Relaxed structures: PtNi3Al4

In PtNi3Al4, one Al atom in 16 was replaced by Cd, In or Sn. All runs used one cell of 32 atoms, in which the atoms and the lattice relaxed.

PtNi3Al4 (I4/mmm), relaxed in HSE06:
{"group": "I4/mmm", "cell": {"a": 4.102, "c": 11.852}, "sites": [["Al", "8g", 0, 0.5, 0.131], ["Ni", "2a", 0, 0, 0], ["Ni", "4e", 0, 0, 0.2492], ["Pt", "2b", 0, 0, 0.5]]}

Cd substituting for Al in PtNi3Al4 (I4/mmm), 1 in 16, relaxed in r2SCAN:
32
Lattice="4.1133 -4.1182 0 -4.1133 -4.1182 0 -4.1133 0 -11.9479" pbc="T T T"
Pt -6.17 -6.106 -11.863
Pt -6.17 -2.13 -11.863
Ni -8.186 -4.118 -11.846
Ni -4.154 -4.118 -11.846
Al -2.057 -4.118 -10.378
Al -4.113 -6.177 -10.35
Al -6.17 -4.118 -10.321
Al -4.113 -2.059 -10.35
Ni -4.098 -4.118 -8.962
Ni -0.015 -4.118 -8.962
Ni -2.057 -6.166 -8.902
Ni -2.057 -2.071 -8.902
Al -4.113 -6.177 -7.536
Al -6.17 -4.118 -7.545
Al -2.057 -4.118 -7.53
Al -4.113 -2.059 -7.536
Ni -2.057 -6.189 -5.998
Pt -4.127 -4.118 -6
Pt 0.013 -4.118 -6
Ni -2.057 -2.047 -5.998
Al -2.057 -4.118 -4.489
Al 0 -6.177 -4.437
Al 2.057 -4.118 -4.431
Al 0 -2.059 -4.437
Ni -2.057 -6.093 -3.101
Ni -4.012 -4.118 -3.05
Ni -0.101 -4.118 -3.05
Ni -2.057 -2.143 -3.101
Al 0 -6.177 -1.562
Al -2.057 -4.118 -1.556
Cd 2.057 -4.118 -1.6
Al 0 -2.059 -1.562

Cd substituting for Al in PtNi3Al4 (I4/mmm), 1 in 16, relaxed in PBEsol:
32
Lattice="4.1098 -4.1154 0 -4.1098 -4.1154 0 -4.1098 0 -11.9223" pbc="T T T"
Pt -6.165 -6.104 -11.84
Ni -8.178 -4.115 -11.824
Ni -4.151 -4.115 -11.824
Pt -6.165 -2.127 -11.84
Al -2.055 -4.115 -10.363
Al -4.11 -6.173 -10.33
Al -6.165 -4.115 -10.3
Al -4.11 -2.058 -10.33
Ni -2.055 -6.159 -8.888
Ni -4.093 -4.115 -8.941
Ni -0.017 -4.115 -8.941
Ni -2.055 -2.072 -8.888
Al -4.11 -6.173 -7.519
Al -6.165 -4.115 -7.53
Al -2.055 -4.115 -7.511
Al -4.11 -2.058 -7.519
Ni -2.055 -6.188 -5.984
Pt -4.126 -4.115 -5.985
Pt 0.016 -4.115 -5.985
Ni -2.055 -2.043 -5.984
Al -2.055 -4.115 -4.483
Al 0 -6.173 -4.428
Al 2.055 -4.115 -4.412
Al 0 -2.058 -4.428
Ni -2.055 -6.086 -3.088
Ni -2.055 -2.145 -3.088
Ni -4.007 -4.115 -3.044
Ni -0.103 -4.115 -3.044
Al 0 -6.173 -1.557
Cd 2.055 -4.115 -1.596
Al 0 -2.058 -1.557
Al -2.055 -4.115 -1.549

Cd substituting for Al in PtNi3Al4 (I4/mmm), 1 in 16, relaxed in HSE06:
32
Lattice="4.1121 -4.1203 0 -4.1121 -4.1203 0 -4.1121 0 -11.959" pbc="T T T"
Pt -6.168 -6.106 -11.875
Pt -6.168 -2.135 -11.875
Ni -8.182 -4.12 -11.838
Ni -4.154 -4.12 -11.838
Al -4.112 -6.18 -10.36
Al -2.056 -4.12 -10.391
Al -4.112 -2.06 -10.36
Al -6.168 -4.12 -10.33
Ni -4.097 -4.12 -8.952
Ni -0.015 -4.12 -8.952
Ni -2.056 -6.17 -8.925
Ni -2.056 -2.071 -8.925
Al -6.168 -4.12 -7.551
Al -4.112 -6.18 -7.544
Al -2.056 -4.12 -7.541
Al -4.112 -2.06 -7.544
Ni -2.056 -6.192 -6.006
Pt -4.125 -4.12 -6.009
Pt 0.013 -4.12 -6.009
Ni -2.056 -2.049 -6.006
Al -2.056 -4.12 -4.492
Al 0 -6.18 -4.441
Al 2.056 -4.12 -4.436
Al 0 -2.06 -4.441
Ni -2.056 -6.092 -3.092
Ni -4.011 -4.12 -3.079
Ni -0.101 -4.12 -3.079
Ni -2.056 -2.149 -3.092
Al 0 -6.18 -1.561
Al -2.056 -4.12 -1.559
Cd 2.056 -4.12 -1.597
Al 0 -2.06 -1.561

In substituting for Al in PtNi3Al4 (I4/mmm), 1 in 16, relaxed in r2SCAN:
32
Lattice="4.1268 -4.1322 0 -4.1268 -4.1322 0 -4.1268 0 -11.8999" pbc="T T T"
Pt -6.19 -6.13 -11.819
Ni -8.216 -4.132 -11.81
Ni -4.164 -4.132 -11.81
Pt -6.19 -2.134 -11.819
Al -4.127 -6.198 -10.305
Al -6.19 -4.132 -10.275
Al -2.063 -4.132 -10.319
Al -4.127 -2.066 -10.305
Ni -2.063 -6.189 -8.863
Ni -4.114 -4.132 -8.925
Ni -0.013 -4.132 -8.925
Ni -2.063 -2.076 -8.863
Al -4.127 -6.198 -7.504
Al -6.19 -4.132 -7.511
Al -2.063 -4.132 -7.501
Al -4.127 -2.066 -7.504
Ni -2.063 -6.206 -5.976
Pt -4.135 -4.132 -5.975
Pt 0.008 -4.132 -5.975
Ni -2.063 -2.058 -5.976
Al -2.063 -4.132 -4.465
Al 0 -6.198 -4.423
Al 2.063 -4.132 -4.444
Al 0 -2.066 -4.423
Ni -2.063 -6.126 -3.089
Ni -2.063 -2.139 -3.089
Ni -4.042 -4.132 -3.026
Ni -0.085 -4.132 -3.026
Al 0 -6.198 -1.557
Al -2.063 -4.132 -1.555
In 2.063 -4.132 -1.583
Al 0 -2.066 -1.557

In substituting for Al in PtNi3Al4 (I4/mmm), 1 in 16, relaxed in PBEsol:
32
Lattice="4.1228 -4.1287 0 -4.1228 -4.1287 0 -4.1228 0 -11.8808" pbc="T T T"
Pt -6.184 -6.125 -11.802
Ni -8.207 -4.129 -11.794
Ni -4.161 -4.129 -11.794
Pt -6.184 -2.132 -11.802
Al -4.123 -6.193 -10.291
Al -6.184 -4.129 -10.259
Al -2.061 -4.129 -10.307
Al -4.123 -2.064 -10.291
Ni -2.061 -6.182 -8.853
Ni -4.108 -4.129 -8.91
Ni -0.015 -4.129 -8.91
Ni -2.061 -2.076 -8.853
Al -4.123 -6.193 -7.491
Al -6.184 -4.129 -7.5
Al -2.061 -4.129 -7.486
Al -4.123 -2.064 -7.491
Ni -2.061 -6.203 -5.964
Pt -4.133 -4.129 -5.964
Pt 0.01 -4.129 -5.964
Ni -2.061 -2.055 -5.964
Al -2.061 -4.129 -4.461
Al 0 -6.193 -4.416
Al 2.061 -4.129 -4.431
Al 0 -2.064 -4.416
Ni -2.061 -6.117 -3.078
Ni -2.061 -2.14 -3.078
Ni -4.036 -4.129 -3.022
Ni -0.087 -4.129 -3.022
Al 0 -6.193 -1.553
Al -2.061 -4.129 -1.55
In 2.061 -4.129 -1.58
Al 0 -2.064 -1.553

In substituting for Al in PtNi3Al4 (I4/mmm), 1 in 16, relaxed in HSE06:
32
Lattice="4.1243 -4.1327 0 -4.1243 -4.1327 0 -4.1243 0 -11.9107" pbc="T T T"
Pt -6.186 -6.132 -11.833
Ni -4.16 -4.133 -11.807
Pt -6.186 -2.133 -11.833
Ni -4.089 0 -11.807
Al -4.124 -6.199 -10.315
Al -6.186 -4.133 -10.289
Al -2.062 -4.133 -10.328
Al -4.124 -2.066 -10.315
Ni -2.062 -6.19 -8.887
Ni -4.112 -4.133 -8.916
Ni -0.012 -4.133 -8.916
Ni -2.062 -2.075 -8.887
Al -4.124 -6.199 -7.512
Al -6.186 -4.133 -7.519
Al -2.062 -4.133 -7.51
Al -4.124 -2.066 -7.512
Ni -2.062 -6.207 -5.984
Pt -4.132 -4.133 -5.982
Pt 0.007 -4.133 -5.982
Ni -2.062 -2.059 -5.984
Al -2.062 -4.133 -4.465
Al 2.062 -4.133 -4.45
Al 0 -6.199 -4.427
Al 0 -2.066 -4.427
Ni -2.062 -6.124 -3.075
Ni -4.042 -4.133 -3.051
Ni -0.082 -4.133 -3.051
Ni -2.062 -2.142 -3.075
Al 0 -6.199 -1.556
Al -2.062 -4.133 -1.556
In 2.062 -4.133 -1.584
Al 0 -2.066 -1.556

Sn substituting for Al in PtNi3Al4 (I4/mmm), 1 in 16, relaxed in r2SCAN:
32
Lattice="4.1387 -4.1456 0 -4.1387 -4.1456 0 -4.1387 0 -11.8393" pbc="T T T"
Pt -6.208 -6.153 -11.763
Ni -8.254 -4.146 -11.78
Ni -4.162 -4.146 -11.78
Pt -6.208 -2.138 -11.763
Al -4.139 -6.218 -10.253
Al -4.139 -2.073 -10.253
Al -6.208 -4.146 -10.229
Al -2.069 -4.146 -10.25
Ni -4.128 -4.146 -8.881
Ni -0.011 -4.146 -8.881
Ni -2.069 -6.211 -8.818
Ni -2.069 -2.08 -8.818
Al -4.139 -6.218 -7.466
Al -6.208 -4.146 -7.471
Al -2.069 -4.146 -7.462
Al -4.139 -2.073 -7.466
Ni -2.069 -6.223 -5.943
Pt -4.142 -4.146 -5.941
Pt 0.004 -4.146 -5.941
Ni -2.069 -2.068 -5.943
Al 0 -6.218 -4.4
Al -2.069 -4.146 -4.429
Al 2.069 -4.146 -4.443
Al 0 -2.073 -4.4
Ni -2.069 -6.157 -3.066
Ni -2.069 -2.134 -3.066
Ni -4.071 -4.146 -2.989
Ni -0.067 -4.146 -2.989
Sn 2.069 -4.146 -1.578
Al 0 -6.218 -1.55
Al -2.069 -4.146 -1.55
Al 0 -2.073 -1.55

Sn substituting for Al in PtNi3Al4 (I4/mmm), 1 in 16, relaxed in PBEsol:
32
Lattice="4.1364 -4.1438 0 -4.1364 -4.1438 0 -4.1364 0 -11.8165" pbc="T T T"
Ni -8.248 -4.144 -11.757
Ni -4.161 -4.144 -11.757
Pt -6.205 -6.15 -11.741
Pt -6.205 -2.138 -11.741
Al -4.136 -6.216 -10.235
Al -6.205 -4.144 -10.209
Al -2.068 -4.144 -10.234
Al -4.136 -2.072 -10.235
Ni -4.124 -4.144 -8.862
Ni -0.012 -4.144 -8.862
Ni -2.068 -6.207 -8.804
Ni -2.068 -2.081 -8.804
Al -4.136 -6.216 -7.45
Al -6.205 -4.144 -7.457
Al -4.136 -2.072 -7.45
Al -2.068 -4.144 -7.445
Ni -2.068 -6.221 -5.931
Pt -4.141 -4.144 -5.929
Pt 0.005 -4.144 -5.929
Ni -2.068 -2.066 -5.931
Al 0 -6.216 -4.392
Al -2.068 -4.144 -4.425
Al 2.068 -4.144 -4.432
Al 0 -2.072 -4.392
Ni -2.068 -6.151 -3.056
Ni -2.068 -2.137 -3.056
Ni -4.066 -4.144 -2.986
Ni -0.07 -4.144 -2.986
Sn 2.068 -4.144 -1.575
Al 0 -6.216 -1.545
Al -2.068 -4.144 -1.544
Al 0 -2.072 -1.545

Sn substituting for Al in PtNi3Al4 (I4/mmm), 1 in 16, relaxed in HSE06:
32
Lattice="4.1404 -4.1499 0 -4.1404 -4.1499 0 -4.1404 0 -11.8277" pbc="T T T"
Pt -6.211 -6.163 -11.754
Ni -4.16 -4.15 -11.765
Ni 0.02 -4.15 -11.765
Pt -6.211 -2.136 -11.754
Al -4.14 -6.225 -10.244
Al -6.211 -4.15 -10.227
Al -2.07 -4.15 -10.239
Al -4.14 -2.075 -10.244
Ni -4.129 -4.15 -8.852
Ni -0.011 -4.15 -8.852
Ni -2.07 -6.217 -8.827
Ni -2.07 -2.083 -8.827
Al -4.14 -6.225 -7.459
Al -6.211 -4.15 -7.467
Al -2.07 -4.15 -7.455
Al -4.14 -2.075 -7.459
Ni -2.07 -6.23 -5.941
Pt -4.144 -4.15 -5.935
Pt 0.004 -4.15 -5.935
Ni -2.07 -2.07 -5.941
Al 0 -6.225 -4.393
Al -2.07 -4.15 -4.417
Al 2.07 -4.15 -4.44
Al 0 -2.075 -4.393
Ni -2.07 -6.161 -3.043
Ni -4.077 -4.15 -3.003
Ni -0.064 -4.15 -3.003
Ni -2.07 -2.139 -3.043
Sn 2.07 -4.15 -1.578
Al 0 -6.225 -1.547
Al -2.07 -4.15 -1.547
Al 0 -2.075 -1.547
